Relaxed structures from a DFT study of Si on S's site in CdS (P63mc)

They can include metastable forms and reference structures, such as a clean host or a free molecule. Learned potentials proposed many of the starting structures, and made any amorphous part.

A periodic cell (Cd24S23Si, charge +4), relaxed in r2SCAN+rVV10:
48
Lattice="8.2872 0 -6.7361 -4.1436 7.1769 -6.7361 4.1436 7.1769 6.7361" pbc="T T T"
Cd 1.703 7.856 -9.834
S 4.122 4.749 -7.548
S 2.015 8.335 -7.49
S 6.214 8.419 -7.528
Cd 6.198 6.004 -6.988
Cd 4.102 9.554 -6.828
Cd 8.165 2.449 -6.727
Cd 2.056 5.911 -6.696
Cd -0.05 9.551 -6.71
Cd 6.252 13.105 -6.743
Si 6.522 3.433 -4.731
S 4.597 2.577 -4.324
S 6.29 5.528 -4.304
S 4.108 9.513 -4.306
S -2.064 5.928 -4.167
S 2.048 6.022 -4.196
S 8.341 9.49 -4.189
S 0.037 9.619 -4.207
S 6.243 12.961 -4.239
Cd 0.038 4.762 -3.361
Cd 2.083 8.397 -3.343
Cd 6.185 8.733 -3.29
Cd 4.134 11.837 -3.34
Cd 0.126 11.944 -3.29
Cd 8.342 11.884 -3.338
Cd 3.949 4.902 -3.162
Cd -1.603 8.128 -3.199
Cd 8.571 5.392 -3.092
S 6.155 8.303 -0.852
S 10.361 8.298 -0.874
S 0.033 4.808 -0.829
S 8.256 4.791 -0.773
S 2.065 8.382 -0.839
S 0.024 11.947 -0.798
S 4.144 11.96 -0.835
S 4.145 4.755 -0.738
S 1.961 1.211 -0.619
Cd 8.247 9.484 -0.266
Cd 2.085 6.025 -0.023
Cd 0.038 9.581 0.022
Cd 4.114 9.577 -0.034
Cd 2.087 13.101 0.042
Cd 6.186 5.963 0.068
S 2.285 6.037 2.491
S 4.26 9.604 2.495
S 6.317 6.005 2.575
Cd 2.196 8.436 3.324
Cd 5.838 8.144 3.672

A periodic cell (Cd24S23Si, charge +3, atomic moments summing to 0.5 μB), relaxed in r2SCAN+rVV10:
48
Lattice="8.2872 0 -6.7361 -4.1436 7.1769 -6.7361 4.1436 7.1769 6.7361" pbc="T T T"
Cd 1.779 7.938 -9.816
S 4.11 4.753 -7.576
S 6.159 8.498 -7.624
S 2.028 8.339 -7.442
Cd 6.143 6.083 -6.979
Cd 8.084 2.622 -6.759
Cd 2.052 5.899 -6.711
Cd 4.088 9.58 -6.688
Cd 6.27 13.153 -6.736
Si 6.758 3.656 -4.6
S 6.238 5.812 -4.385
S 4.816 2.674 -4.299
S -2.116 5.921 -4.21
S 2.024 5.969 -4.209
S 4.198 9.435 -4.183
S 8.313 9.489 -4.233
S 0.075 9.603 -4.232
S 6.232 13.014 -4.221
Cd -0.016 4.711 -3.451
Cd 8.296 11.852 -3.35
Cd -1.616 8.125 -3.272
Cd 2.098 8.341 -3.344
Cd 6.294 8.408 -3.295
Cd 4.17 11.804 -3.331
Cd 0.101 11.951 -3.334
Cd 4.037 4.968 -3.225
Cd 8.601 4.691 -3.071
S -0.003 4.943 -0.946
S 10.383 8.323 -0.888
S 4.145 4.793 -0.771
S 2.064 8.364 -0.83
S 6.216 8.357 -0.798
S 0.011 11.95 -0.827
S 4.107 11.977 -0.823
S 8.267 4.807 -0.657
S 1.903 1.294 -0.605
Cd 8.32 9.523 -0.134
Cd 4.123 9.575 -0.062
Cd 4.088 2.402 -0.015
Cd 2.064 6 0.014
Cd 0.013 9.568 -0.019
Cd 2.046 13.164 0.003
Cd 6.171 6.01 0.077
S 2.14 5.902 2.543
S 4.17 9.52 2.482
S 6.328 5.997 2.6
Cd 2.087 8.32 3.312
Cd 5.802 8.14 3.693

A periodic cell (Cd48S47Si, charge -2), relaxed in r2SCAN+rVV10:
96
Lattice="0 0 13.4722 12.4308 7.1769 0 0 14.3539 0" pbc="T T T"
Cd 4.072 2.357 0.035
Cd 2.004 5.953 0.032
Cd 6.197 5.976 0.022
Cd 10.355 6.063 0.032
Cd 8.341 9.538 0.026
Cd 4.138 9.575 0.008
Cd 10.425 13.127 0.028
Cd 2.072 13.236 0.03
Cd 6.229 13.154 0.025
Cd 8.282 16.753 0.003
Cd 12.425 16.77 0.025
Cd 12.413 9.565 0.07
Si 0.019 2.409 2.527
S 4.151 9.575 2.544
S 8.294 16.763 2.54
S 6.168 5.957 2.559
S 10.288 5.967 2.558
S 2.069 6.076 2.555
S 8.223 9.526 2.551
S 0.004 9.641 2.562
S 2.162 13.12 2.553
S 6.277 13.137 2.562
S 10.37 13.261 2.554
S 4.219 16.703 2.56
Cd 4.058 4.741 3.331
Cd 8.388 11.917 3.329
Cd 0.004 12.078 3.329
Cd 1.999 1.237 3.362
Cd 0.001 4.71 3.364
Cd 8.243 4.782 3.393
Cd 6.179 8.341 3.393
Cd 2.065 8.438 3.391
Cd 10.446 8.444 3.359
Cd 4.213 11.949 3.394
Cd 6.268 15.524 3.391
Cd 10.374 15.623 3.395
S 4.139 4.79 5.894
S 8.268 4.779 5.939
S 2.069 8.404 5.94
S 6.196 8.366 5.941
S 4.16 11.953 5.942
S 8.285 11.965 5.891
S 6.234 15.544 5.939
S 10.353 15.578 5.941
S 12.426 19.145 5.89
S 10.302 8.349 5.965
S 12.428 12.038 5.972
S 2.128 15.518 5.971
Cd 0.002 2.401 6.563
Cd 4.158 2.409 6.745
Cd 8.27 9.585 6.747
Cd 2.065 13.139 6.749
Cd 10.335 13.171 6.747
Cd 10.359 20.324 6.745
Cd 2.089 5.999 6.751
Cd 6.198 5.974 6.762
Cd 4.143 9.572 6.783
Cd 6.23 13.153 6.761
Cd 8.284 16.752 6.787
Cd 12.426 16.772 6.761
S 0.001 2.398 9.15
S 4.173 2.42 9.28
S 2.105 6.003 9.283
S 6.212 5.983 9.3
S 4.142 9.573 9.319
S 8.254 9.595 9.278
S 2.068 13.122 9.281
S 6.22 13.16 9.301
S 10.324 13.178 9.281
S 8.287 16.75 9.318
S 12.429 16.758 9.301
S 10.362 20.302 9.278
Cd 2.063 1.203 9.994
Cd -0.001 4.78 9.998
Cd 10.366 8.383 9.987
Cd 8.286 4.796 10.139
Cd 2.063 8.379 10.14
Cd 6.218 8.373 10.139
Cd 4.147 11.971 10.141
Cd 6.208 15.55 10.141
Cd 10.366 15.552 10.14
Cd 4.142 4.788 10.161
Cd 8.29 11.964 10.159
Cd 12.429 19.149 10.163
S -0.001 4.799 12.512
S 10.337 8.372 12.501
S 2.075 15.548 12.51
S 4.117 4.777 12.685
S 8.286 4.801 12.665
S 2.06 8.377 12.667
S 6.216 8.374 12.665
S 4.142 11.974 12.666
S 8.307 11.955 12.682
S 6.204 15.551 12.666
S 10.361 15.552 12.665
S 12.428 19.171 12.685

A periodic cell (Cd48S47Si, atomic moments summing to 1 μB), relaxed in r2SCAN+rVV10:
96
Lattice="0 0 13.4722 12.4308 7.1769 0 0 14.3539 0" pbc="T T T"
Cd 2.032 5.951 0.039
Cd 6.204 5.965 0
Cd 10.354 6.003 0.003
Cd 0.007 9.569 0.002
S 6.174 5.969 2.536
S 10.36 6.084 2.549
S 4.109 9.532 2.522
S 0 9.596 2.539
S 8.195 9.593 2.52
Si 12.424 9.591 2.509
S 2.109 13.075 2.492
S 6.197 13.176 2.521
S 10.3 13.244 2.529
S 4.218 16.766 2.502
S 8.302 16.804 2.524
S 1.959 5.928 2.574
Cd 2.151 15.493 3.178
Cd 4.073 4.799 3.353
Cd 8.287 4.839 3.352
Cd 2.043 8.335 3.357
Cd 6.165 8.348 3.373
Cd 4.184 11.911 3.371
Cd 8.278 11.989 3.35
Cd 6.268 15.561 3.364
Cd 10.355 15.62 3.386
Cd 12.412 19.176 3.35
Cd 10.261 8.495 3.465
Cd 12.246 11.967 3.487
S 2.061 1.213 5.771
S 4.138 4.803 5.889
S 8.279 4.798 5.89
S 2.076 8.385 5.896
S 6.213 8.374 5.909
S 4.151 11.963 5.899
S 8.293 11.969 5.892
S 6.223 15.553 5.894
S 10.351 15.569 5.92
S 12.421 19.137 5.885
S 10.327 8.377 5.985
S 12.423 12.017 6.004
Cd 0.016 2.408 6.693
Cd 4.121 2.394 6.656
Cd 6.207 5.979 6.739
Cd 0.008 9.571 6.741
Cd 4.143 9.572 6.737
Cd 2.063 13.189 6.665
Cd 6.221 13.161 6.726
Cd 8.275 16.768 6.741
Cd 10.356 20.31 6.748
Cd 2.096 6.011 6.758
Cd 8.255 9.598 6.77
Cd 10.328 13.188 6.781
S 0.027 2.381 9.241
S 4.171 2.409 9.197
S 2.079 13.128 9.202
S 2.083 5.981 9.29
S 6.213 5.972 9.275
S 0.014 9.564 9.277
S 4.147 9.552 9.272
S 8.286 9.578 9.302
S 6.22 13.162 9.261
S 10.358 13.162 9.31
S 8.293 16.755 9.276
S 10.363 20.321 9.282
Cd 2.118 15.527 9.991
Cd 0.01 4.77 10.096
Cd 4.144 4.772 10.111
Cd 8.285 4.789 10.118
Cd 2.077 8.366 10.124
Cd 6.216 8.361 10.109
Cd 10.38 8.372 10.07
Cd 0.014 11.962 10.101
Cd 4.149 11.954 10.074
Cd 8.28 11.972 10.124
Cd 6.212 15.556 10.085
Cd 10.364 15.564 10.11
S 2.211 15.467 12.508
S 0.012 4.709 12.636
S 4.122 4.79 12.646
S 6.24 8.354 12.643
S 10.41 8.382 12.622
S 4.172 11.919 12.608
S 6.247 15.546 12.618
S 10.381 15.53 12.645
S 12.42 19.139 12.638
S 2.07 8.344 12.662
S 8.297 11.961 12.658
S 8.289 19.137 12.654
Cd 0.169 2.264 13.42
Cd 8.323 9.559 13.449
Cd 2.098 13.114 13.43
Cd 4.178 16.748 13.45
Cd 4.156 9.537 13.459
Cd 10.398 13.126 13.467
Cd 6.213 13.156 13.456
Cd 8.313 16.736 13.461

A periodic cell (Cd48S47Si, charge +2), relaxed in r2SCAN+rVV10:
96
Lattice="0 0 13.4722 12.4308 7.1769 0 0 14.3539 0" pbc="T T T"
Cd 2.012 5.969 0.064
Si 10.975 10.77 2.099
S 10.328 12.956 2.191
S 8.956 9.816 2.425
S 6.294 5.901 2.485
S 0.032 9.477 2.474
S 4.115 9.522 2.472
S 2.009 13.091 2.498
S 6.094 13.13 2.478
S 8.351 16.562 2.501
S 4.172 16.756 2.478
S 10.381 20.196 2.459
S 1.941 5.785 2.613
Cd 4.151 4.795 3.333
Cd 2.061 8.22 3.303
Cd 10.467 15.404 3.313
Cd 6.215 15.521 3.346
Cd 8.323 18.948 3.329
Cd 4.075 11.877 3.382
Cd 8.174 12.153 3.381
Cd 12.425 19.002 3.404
Cd 5.871 8.121 3.486
Cd 2.5 15.276 3.5
Cd 10.077 7.936 3.666
Cd 0.144 4.328 3.869
S 2.158 8.414 5.829
S 10.396 15.553 5.824
S 8.329 19.144 5.845
S 2.092 1.22 5.915
S 4.248 4.781 5.865
S 6.273 8.392 5.909
S 0.053 11.948 5.911
S 4.152 11.994 5.898
S 8.319 12.006 5.863
S 6.199 15.567 5.871
S 10.409 8.336 6.041
S 0.118 4.869 6.258
Cd 0.062 9.532 6.701
Cd 8.33 9.633 6.723
Cd 6.228 13.189 6.724
Cd 8.298 16.741 6.66
Cd 0.057 2.403 6.832
Cd 4.167 2.426 6.805
Cd 6.289 5.976 6.769
Cd 2.3 6.09 6.757
Cd 4.182 9.615 6.76
Cd 2.091 13.171 6.803
Cd 10.35 13.221 6.762
Cd 10.398 20.226 6.799
S 0.038 9.567 9.227
S 8.252 9.581 9.232
S 6.196 13.181 9.241
S 8.252 16.764 9.189
S 4.094 2.398 9.325
S 2.192 6.043 9.257
S 6.231 6.002 9.288
S 4.147 9.602 9.283
S 12.412 9.581 9.324
S 2.066 13.24 9.316
S 10.311 13.217 9.271
S 10.366 20.283 9.296
Cd 0.051 4.879 9.849
Cd 10.316 8.351 9.991
Cd 8.255 11.969 10.042
Cd 10.347 15.637 10.024
Cd 2.085 8.391 10.139
Cd 6.199 8.386 10.12
Cd 0.038 11.943 10.09
Cd 4.13 11.997 10.088
Cd 6.209 15.567 10.066
Cd 8.278 19.116 10.105
Cd 4.18 4.787 10.152
Cd 2.021 1.25 10.263
S 0.023 4.981 12.371
S 10.321 8.299 12.512
S 8.226 4.777 12.637
S 4.063 12.041 12.628
S 8.231 11.958 12.578
S 6.129 15.559 12.606
S 10.301 15.698 12.554
S 12.429 19.133 12.623
S 4.098 4.811 12.681
S 2.079 8.356 12.669
S 6.194 8.423 12.672
S 1.821 1.36 12.804
Cd 10.328 13.268 13.075
Cd 8.329 9.552 13.327
Cd 4.044 2.392 13.39
Cd 6.176 6.013 13.404
Cd 0.004 9.564 13.402
Cd 4.107 9.648 13.388
Cd 12.112 9.873 13.424
Cd 6.183 13.167 13.399
Cd 1.995 13.271 13.416
Cd 8.184 16.747 13.443
Cd 10.332 20.3 13.362

A periodic cell (Cd48S47Si, charge +4), relaxed in r2SCAN+rVV10:
96
Lattice="0 0 13.4722 12.4308 7.1769 0 0 14.3539 0" pbc="T T T"
Cd 6.141 5.963 0.023
Cd 6.18 13.2 0.034
Cd 12.415 16.727 0.032
Si 10.671 8.578 2.042
S 4.218 2.44 2.484
S 2.141 6.054 2.484
S 4.115 9.693 2.459
S 10.361 13.142 2.514
S 2.049 13.191 2.519
S 8.353 16.687 2.46
S 6.224 6.007 2.553
S 10.29 6.335 2.59
S 8.537 9.362 2.589
S 6.297 13.101 2.558
S 12.398 16.874 2.556
Cd 8.214 18.999 3.248
Cd 6.036 8.406 3.269
Cd 2.06 8.482 3.315
Cd 6.277 15.518 3.331
Cd 4.15 4.805 3.404
Cd 8.361 11.866 3.392
Cd 4.158 12.039 3.393
Cd 10.408 15.545 3.381
Cd 12.366 19.279 3.388
Cd 0.06 5.245 3.508
Cd 2.486 15.391 3.522
Cd 8.831 7.513 4.587
S 8.397 4.989 5.803
S 2.178 8.405 5.837
S 6.43 8.396 5.815
S 6.284 15.656 5.849
S 0.027 4.825 5.94
S 4.165 4.817 5.908
S 0.036 12.002 5.9
S 4.225 12.013 5.904
S 8.331 11.995 5.903
S 10.426 15.617 5.894
S 2.106 1.225 5.951
S 10.341 8.38 6.373
Cd 4.211 2.432 6.746
Cd 2.118 6.047 6.745
Cd 6.21 5.997 6.741
Cd 0.116 9.59 6.693
Cd 4.233 9.606 6.677
Cd 2.13 13.143 6.744
Cd 10.366 13.241 6.744
Cd 6.287 13.272 6.693
Cd 8.361 16.84 6.671
Cd 0.083 2.461 6.788
Cd 8.259 9.782 7.042
Cd 10.517 20.225 7.038
S 6.242 6.003 9.248
S 0.045 9.603 9.219
S 4.193 9.591 9.202
S 6.26 13.199 9.219
S 8.326 16.805 9.196
S 2.118 6.037 9.256
S 2.102 13.142 9.262
S 10.355 13.207 9.262
S 4.204 16.776 9.256
S 0.09 2.459 9.392
S 8.249 9.639 9.546
S 10.393 20.285 9.541
Cd 10.382 8.398 9.632
Cd 4.215 11.982 10.034
Cd 6.281 15.577 10.044
Cd 10.4 15.618 10.031
Cd 4.161 4.806 10.057
Cd 0.024 4.944 10.069
Cd 6.148 8.34 10.145
Cd 2.11 8.432 10.064
Cd 2.204 15.507 10.053
Cd 8.223 4.763 10.158
Cd 0.12 11.913 10.19
Cd 8.296 12.106 10.183
S 4.124 4.792 12.593
S 2.037 8.408 12.597
S 4.174 11.998 12.575
S 12.424 12.059 12.627
S 2.14 15.52 12.616
S 6.21 15.539 12.582
S 10.379 15.582 12.572
S 8.204 4.76 12.693
S 6.129 8.343 12.68
S 0.037 11.964 12.72
S 8.284 12.018 12.716
Cd 0.079 2.45 12.754
S 10.352 8.394 13.232
Cd 4.191 2.426 13.409
Cd 2.111 6.034 13.41
Cd 4.07 9.635 13.391
Cd 8.086 9.656 13.37
Cd 8.281 16.678 13.391
Cd 10.323 20.155 13.373
Cd 2.133 13.145 13.457
Cd 10.353 13.238 13.451

A periodic cell (Cd48S47Si, charge -1, atomic moments summing to 0.5 μB), relaxed in r2SCAN+rVV10:
96
Lattice="0 0 13.4722 12.4308 7.1769 0 0 14.3539 0" pbc="T T T"
Cd 2.029 5.979 0.035
Cd 6.197 5.978 0.014
Cd 10.364 6.078 0.027
Cd 8.375 9.544 0.037
Cd 0.001 9.579 0.008
Cd 4.168 9.573 0.004
Cd 6.222 13.165 0.008
Cd 4.116 16.727 0.036
Cd 8.296 16.772 -0.001
S 4.175 9.536 2.542
Si 12.428 9.616 2.488
S 2.123 13 2.504
S 6.228 13.152 2.545
S 10.258 13.3 2.519
S 8.239 16.791 2.535
S 12.421 16.754 2.545
S 6.142 5.95 2.551
S 1.993 6.006 2.561
S 10.309 6.015 2.566
S 8.336 9.509 2.576
S 4.074 16.675 2.565
Cd 4.037 4.736 3.328
Cd 8.308 11.918 3.328
Cd 12.249 11.956 3.324
Cd 1.92 15.384 3.3
Cd 12.388 19.164 3.324
Cd 8.245 4.819 3.378
Cd 6.245 8.34 3.371
Cd 2.078 8.392 3.366
Cd 4.21 11.908 3.399
Cd 6.192 15.553 3.359
Cd 10.318 15.654 3.399
Cd 10.496 8.405 3.554
S 4.136 4.798 5.881
S 8.266 4.794 5.926
S 2.068 8.405 5.914
S 6.205 8.372 5.922
S 4.152 11.962 5.936
S 8.278 11.968 5.886
S 12.41 12.02 5.915
S 2.077 15.533 5.886
S 6.218 15.553 5.906
S 10.343 15.585 5.936
S 12.417 19.145 5.881
S 10.31 8.353 6.074
Cd 0.008 2.423 6.645
Cd 4.131 2.404 6.683
Cd 2.07 5.999 6.708
Cd 2.055 13.155 6.722
Cd 6.224 13.169 6.745
Cd 10.332 13.178 6.731
Cd 12.429 16.767 6.745
Cd 6.193 5.984 6.758
Cd 4.143 9.57 6.76
Cd 8.242 9.605 6.771
Cd 8.263 16.763 6.764
Cd 10.355 20.29 6.776
S 0.018 2.415 9.204
S 4.171 2.421 9.224
S 2.101 6.007 9.244
S 6.206 5.988 9.297
S 0.007 9.579 9.284
S 4.154 9.566 9.297
S 8.279 9.588 9.304
S 2.068 13.126 9.253
S 6.224 13.172 9.284
S 10.325 13.182 9.264
S 8.278 16.765 9.297
S 10.362 20.326 9.309
Cd 0.003 4.817 10.001
Cd 2.092 15.552 9.973
Cd 4.13 4.783 10.135
Cd 8.279 4.802 10.139
Cd 2.073 8.377 10.127
Cd 6.225 8.375 10.145
Cd 10.386 8.396 10.054
Cd 0.001 11.965 10.147
Cd 4.154 11.967 10.105
Cd 6.201 15.563 10.124
Cd 10.359 15.567 10.11
Cd 8.286 11.971 10.151
S 0.005 4.84 12.519
S 2.145 15.515 12.493
S 10.445 8.429 12.586
S 4.16 11.959 12.633
S 10.359 15.567 12.637
S 4.117 4.779 12.665
S 8.301 4.824 12.667
S 2.083 8.386 12.656
S 6.259 8.38 12.674
S 8.296 11.951 12.674
S 6.222 15.564 12.653
S 12.412 19.158 12.67
Cd 0.162 2.448 13.464
Cd 2.078 13.182 13.451
Cd 10.393 13.153 13.468

A periodic cell (Cd48S47Si, charge +1, atomic moments summing to 0.5 μB), relaxed in r2SCAN+rVV10:
96
Lattice="0 0 13.4722 12.4308 7.1769 0 0 14.3539 0" pbc="T T T"
Cd 1.975 5.803 0.026
Cd 6.195 5.971 0.011
Cd 8.297 9.563 0.031
Cd 2.065 13.114 0.008
Cd 10.318 13.144 0.007
Cd 8.311 16.773 0.028
Cd 10.363 6.012 0.07
Si 0.683 2.92 2.311
S 1.607 4.945 2.499
S 4.196 9.556 2.532
S 2.046 13.096 2.546
S 6.139 13.238 2.509
S 10.156 13.283 2.545
S 4.354 16.636 2.486
S 12.384 16.829 2.529
S 6.09 5.983 2.551
S 10.399 6.343 2.592
S 8.299 9.58 2.564
S 8.392 16.945 2.559
Cd 4.094 4.623 3.344
Cd 8.321 5.023 3.348
Cd 10.647 8.875 3.35
Cd 8.115 11.97 3.338
Cd 2.281 15.46 3.321
Cd 6.259 8.346 3.439
Cd 4.16 11.966 3.377
Cd 6.447 15.59 3.412
Cd 12.301 19.247 3.384
Cd 10.351 15.628 3.458
Cd 2.058 8.92 3.562
Cd 11.618 11.685 3.755
S 2.076 1.208 5.859
S 4.121 4.797 5.865
S 8.273 4.847 5.884
S 10.39 8.417 5.871
S 4.127 11.94 5.909
S 8.253 11.972 5.883
S 6.26 15.559 5.93
S 12.397 19.131 5.917
S 2.063 8.38 5.968
S 6.219 8.393 5.959
S 10.366 15.594 5.972
S 12.313 11.982 6.122
Cd 2.055 5.949 6.714
Cd 10.343 6.031 6.73
Cd 8.32 9.588 6.741
Cd 2.05 13.162 6.694
Cd 6.186 13.159 6.75
Cd 4.161 16.749 6.695
Cd 0.014 2.355 6.81
Cd 6.189 5.986 6.756
Cd 4.157 9.574 6.826
Cd 10.216 13.233 6.85
Cd 8.296 16.828 6.755
Cd 12.425 16.774 6.853
S 4.185 2.422 9.23
S 2.061 13.135 9.229
S 0.041 2.373 9.326
S 2.071 5.997 9.257
S 6.194 5.985 9.291
S 10.348 6.016 9.269
S 8.301 9.59 9.277
S 6.192 13.172 9.281
S 8.314 16.81 9.287
S 0.033 9.583 9.373
S 4.129 9.556 9.35
S 10.291 13.21 9.354
Cd 12.4 11.988 9.992
Cd 2.155 15.52 10.027
Cd 4.12 4.791 10.122
Cd 8.282 4.838 10.144
Cd 6.242 8.379 10.106
Cd 10.361 8.396 10.123
Cd 4.126 11.975 10.111
Cd 8.239 11.965 10.148
Cd 6.254 15.579 10.071
Cd 12.408 19.187 10.123
Cd 2.079 8.339 10.215
Cd 10.353 15.606 10.159
S 12.329 11.948 12.536
S 6.246 8.354 12.647
S 4.126 11.914 12.648
S 2.182 15.467 12.558
S 6.29 15.546 12.606
S 4.12 4.761 12.667
S 8.3 4.82 12.684
S 10.389 8.393 12.667
S 8.247 11.945 12.673
S 10.365 15.547 12.689
S 12.402 19.139 12.665
S 2.073 8.239 12.78
Cd 0.112 2.353 13.26
Cd 4.159 9.518 13.444
Cd 0.021 9.561 13.444
Cd 6.176 13.164 13.442
Cd 4.209 16.704 13.432

A periodic cell (Cd48S47Si, charge +3, atomic moments summing to 0.5 μB), relaxed in r2SCAN+rVV10:
96
Lattice="0 0 13.4722 12.4308 7.1769 0 0 14.3539 0" pbc="T T T"
Si 1.603 3.542 2.105
S 2.042 5.724 2.324
S 3.592 2.627 2.415
S 2.037 13.025 2.449
S 6.308 6.008 2.48
S 4.136 9.459 2.472
S 8.266 9.623 2.467
S 6.121 13.145 2.482
S 10.304 13.108 2.481
S 12.383 16.683 2.461
S 8.261 16.766 2.461
S 10.396 20.295 2.474
Cd 4.12 11.833 3.343
Cd 10.313 15.516 3.314
Cd 6.238 8.389 3.377
Cd 2.025 8.515 3.378
Cd 8.202 11.979 3.385
Cd 12.396 19.046 3.393
Cd 8.333 19.111 3.389
Cd 4.305 4.98 3.464
Cd 9.902 8.113 3.505
Cd 6.509 15.368 3.479
Cd 12.214 12.05 3.616
Cd 2.383 15.097 3.658
S 10.312 15.571 5.835
S 4.151 4.819 5.921
S 8.305 4.821 5.9
S 2.05 8.362 5.858
S 6.239 8.406 5.89
S 10.344 8.397 5.906
S 4.125 11.963 5.857
S 8.245 11.976 5.896
S 6.182 15.574 5.91
S 12.405 19.137 5.899
S 12.394 12.005 6.048
S 2.068 15.526 6.024
Cd 6.248 6.028 6.74
Cd 4.136 9.566 6.688
Cd 12.384 16.734 6.705
Cd 8.279 16.789 6.744
Cd 4.145 2.442 6.779
Cd 2.094 6.013 6.776
Cd 10.369 6.002 6.797
Cd 8.28 9.61 6.808
Cd 12.399 9.577 6.756
Cd 2.057 13.062 6.797
Cd 6.173 13.155 6.76
Cd 10.253 13.233 6.765
S 4.178 9.585 9.211
S 12.427 16.755 9.223
S 0.029 2.41 9.263
S 4.174 2.415 9.287
S 2.103 6.023 9.283
S 6.234 6.006 9.253
S 10.383 6.063 9.31
S 8.348 9.576 9.32
S 2.081 13.127 9.295
S 6.212 13.19 9.272
S 10.321 13.199 9.267
S 8.301 16.786 9.261
Cd 2.092 8.441 10.034
Cd 12.418 12.006 9.958
Cd 2.098 15.535 10.012
Cd 4.178 4.815 10.07
Cd 8.312 4.828 10.056
Cd 6.236 8.396 10.054
Cd 4.169 11.949 10.085
Cd 8.269 11.979 10.087
Cd 6.254 15.575 10.099
Cd 10.365 15.583 10.085
Cd 12.414 19.13 10.073
Cd 10.427 8.431 10.218
S 12.404 12.091 12.499
S 4.171 4.81 12.618
S 8.33 4.867 12.597
S 6.28 8.389 12.592
S 2.115 8.49 12.579
S 4.178 11.97 12.617
S 8.28 11.977 12.621
S 2.098 15.5 12.561
S 6.264 15.587 12.649
S 10.357 15.58 12.617
S 12.416 19.148 12.606
S 10.55 8.511 12.776
Cd 2.084 6.088 13.151
Cd 4.152 16.736 13.245
Cd 0.227 2.592 13.419
Cd 6.245 6.012 13.405
Cd 10.395 6.066 13.388
Cd 0 9.588 13.386
Cd 4.233 9.588 13.403
Cd 8.346 9.581 13.381
Cd 2.078 13.115 13.359
Cd 6.229 13.185 13.401
Cd 10.329 13.192 13.39
Cd 8.329 16.843 13.379

A periodic cell (Cd24S23Si, charge +2), relaxed in r2SCAN+rVV10:
48
Lattice="8.2872 0 -6.7361 -4.1436 7.1769 -6.7361 4.1436 7.1769 6.7361" pbc="T T T"
Cd 2.35 8.555 -9.788
Si 4.344 10.07 -9.094
S 5.754 8.676 -7.889
S 4.001 4.717 -7.591
S 1.727 8.101 -7.323
Cd 6.013 5.902 -6.766
Cd 7.982 9.621 -6.85
Cd 6.052 13.071 -6.693
Cd 1.908 5.722 -6.564
Cd 3.546 9.293 -6.187
S -2.121 5.834 -4.256
S 6.454 5.916 -4.29
S 8.139 9.613 -4.325
S 4.351 2.312 -4.185
S 0.042 9.66 -4.228
S 6.233 13.397 -4.187
S 2.174 5.964 -4.071
Cd 8.797 4.812 -3.936
S 4.226 9.545 -3.871
Cd 4.33 4.721 -3.486
Cd -1.632 8.069 -3.457
Cd 0.052 4.768 -3.448
Cd 8.132 11.964 -3.395
Cd 6.312 8.233 -3.264
Cd 2.053 8.381 -3.298
Cd 4.288 12.045 -3.308
S 4.114 4.698 -0.962
S 10.096 8.208 -1.03
S 1.932 1.123 -0.883
S -0.144 4.802 -0.861
S -0.161 12.001 -0.878
Cd -0.232 2.301 -0.832
S 1.806 8.407 -0.805
S 4.024 11.814 -0.799
S 8.139 4.361 -0.685
S 6.146 8.261 -0.749
Cd 2.059 5.961 -0.314
Cd 1.976 13.072 -0.075
Cd 3.916 2.39 -0.018
Cd 6.098 5.863 0.004
Cd 4.002 9.416 0.003
Cd 8.213 9.509 0.048
S 2.411 6.214 2.189
S 6.329 5.915 2.514
S 4.212 9.538 2.574
Cd 1.956 8.484 3.15
Cd 6.369 8.326 3.272
Cd 4.192 4.878 3.365

A periodic cell (Cd24S23Si, charge +4), relaxed in r2SCAN+rVV10:
48
Lattice="8.2872 0 -6.7361 -4.1436 7.1769 -6.7361 4.1436 7.1769 6.7361" pbc="T T T"
Cd 2.149 8.211 -9.948
Si 4.563 7.082 -9.184
S 4.087 5.234 -7.94
S 5.995 8.278 -7.856
S 1.954 8.478 -7.459
Cd 4.13 2.417 -6.683
Cd 1.893 6.076 -6.737
Cd 4.018 9.672 -6.717
Cd 6.272 5.929 -6.632
S 8.325 9.271 -4.344
S 4.416 2.46 -4.194
S 1.959 6.01 -4.219
S 6.042 5.997 -4.202
S 4.323 9.689 -4.246
S 0.434 9.885 -4.22
S 5.993 13.105 -4.241
S -2.284 6.128 -3.983
Cd 7.809 11.547 -3.729
Cd -1.089 8.274 -3.432
Cd 2.381 8.373 -3.445
Cd 2.304 1.337 -3.319
Cd -0.077 4.791 -3.337
Cd 3.973 4.789 -3.321
Cd 8.201 5.308 -3.254
Cd 6.195 8.344 -3.293
Cd 3.934 11.976 -3.24
S 2.071 8.407 -0.923
S 10.294 8.445 -0.874
S 8.16 4.843 -0.848
S 0.012 4.871 -0.802
S 4.154 4.972 -0.843
S 6.195 8.55 -0.797
S 2.152 1.26 -0.726
S -0.15 12.003 -0.676
S 3.99 11.995 -0.715
Cd 0.008 2.415 -0.563
Cd 0.047 9.576 -0.109
Cd 4.121 2.655 0.023
Cd 2.099 6.079 0.007
Cd 10.176 6.072 -0.01
Cd 1.933 13.221 0.02
Cd 6.188 6.151 0.08
Cd 4.063 9.603 0.099
S 2.081 5.906 2.523
S 6.183 6.156 2.598
S 4.242 9.592 2.634
Cd 2.203 8.301 3.321
Cd 4.188 5 3.565
